Mn2B2Ge (Cmmm)

Mn2B2Ge was derived from Mn2B2Si (Cmmm) by replacing Si by Ge.

PBEsol: plane-wave DFT (GPAW), gave the structure
PET-OMat-S: machine-learned potential, relaxed for itself
r2SCAN: meta-GGA DFT (VASP), at the PBEsol geometry

Computing times, on virtual CPUs of a shared AMD EPYC server
Method | k-points | One run
PBEsol (GPAW) | 13×13×13 | 3.5 min on 8 CPUs
r2SCAN (VASP) | 13×13×13 | not given
PET-OMat-S | n/a | under 1 s on 1 CPU
PBEsol+DMFT (w2dynamics) | 14×14×14 | not given
One run is the wall time to compute the 5-atom cell from scratch, at fixed geometry with those k-points, plus any analysis of its bands, orbitals and charges, which differs between methods. DMFT's k-points and times are for primitive cells, which can have fewer atoms, and one run covers its bands and all the iterations of its loop.

The formation energy's elemental references include antiferromagnetic fcc Mn. The density of states is a broadened average over interpolated bands, and can be 20% or more from the value at the Fermi level itself. The spins were started parallel, and another order may lie lower.

data_Mn2B2Ge
_symmetry_space_group_name_H-M 'Cmmm'
_symmetry_Int_Tables_number 65
_cell_length_a 2.965
_cell_length_b 10.906
_cell_length_c 2.825
_cell_angle_alpha 90
_cell_angle_beta 90
_cell_angle_gamma 90
loop_
_atom_site_label
_atom_site_fract_x
_atom_site_fract_y
_atom_site_fract_z
B1 0 0.2913 0.5
Ge1 0 0.5 0.5
Mn1 0 0.1447 0

Property | PBEsol | PET-OMat-S | r2SCAN
Formation energy (eV/atom) | −0.200 | −0.185 | n/a
Spin moment per atom (μB) | 0.27 | n/a | 0.78
Volume per atom (Å³) | 9.14 | 9.51 | n/a
Bulk modulus (GPa) | n/a | 194 | n/a
Density of states at E_F (states/eV per atom) | 0.64 | n/a | 0.71

It has no band gap in PBEsol, and the states at the Fermi level are mainly Mn d. Dynamical mean-field theory (PBEsol+DMFT in w2dynamics; U = 6 eV and J = 0.76 eV on Mn d) describes the paramagnet at 600 K. Such results depend on U and J. The paramagnet is a metal whose quasiparticles are damped, so its mass enhancement is rough. It has a mass enhancement of 2.0 and unscreened d moments of up to 0.8 μB.

At 0 K, PET-OMat-S finds no imaginary vibration in a supercell of 80 atoms.